Relaxed structures: Ge

The amount of Ga in strained Ge was varied, by putting it in place of one Ge atom (site 2 of 2) in cells of 32 and 8 atoms. In each cell the atoms and the lattice normal to the strained plane relaxed.

Ge (P63/mmc), under -3% of biaxial strain in the (0001) plane, relaxed in PBE (GPAW):
{"group": "P6_3/mmc", "cell": {"a": 3.951, "c": 13.488}, "sites": [["Ge", "4e", 0, 0, 0.092], ["Ge", "4f", "1/3", "2/3", 0.1572]]}

Ga substituting for Ge (site 2 of 2) in Ge (P63/mmc), under -3% of biaxial strain in the (0001) plane, 3.12% Ga, relaxed in PBE (GPAW):
{"group": "P3m1", "cell": {"a": 7.902, "c": 13.508}, "sites": [["Ga", "1a", 0, 0, 0.3401], ["Ge", "1a", 0, 0, 0.1581], ["Ge", "1b", "1/3", "2/3", 0.0937], ["Ge", "1b", "1/3", "2/3", 0.406], ["Ge", "1b", "1/3", "2/3", 0.5901], ["Ge", "1b", "1/3", "2/3", 0.9097], ["Ge", "1c", "2/3", "1/3", 0.6586], ["Ge", "1c", "2/3", "1/3", 0.8417], ["Ge", "3d", 0.1667, 0.3334, 0.6572], ["Ge", "3d", 0.1669, 0.3338, 0.8421], ["Ge", "3d", 0.328, 0.164, 0.4085], ["Ge", "3d", 0.3318, 0.1659, 0.091], ["Ge", "3d", 0.3342, 0.1671, 0.9081], ["Ge", "3d", 0.335, 0.1675, 0.591], ["Ge", "3d", 0.5009, 0.0017, 0.1586], ["Ge", "3d", 0.5023, 0.0046, 0.3441]]}

Ga substituting for Ge (site 2 of 2) in Ge (P63/mmc), under -3% of biaxial strain in the (0001) plane, 12.5% Ga, relaxed in PBE (GPAW):
8
Lattice="-1.9756 -3.4218 0 3.9512 0 0 0 0 13.651" pbc="T T T"
Ge 0 0 1.23
Ge 1.976 -1.141 2.146
Ga 1.976 -1.141 4.656
Ge 0 0 5.617
Ge 0 0 8.079
Ge 0 -2.281 8.987
Ge 0 -2.281 11.493
Ge 0 0 12.396
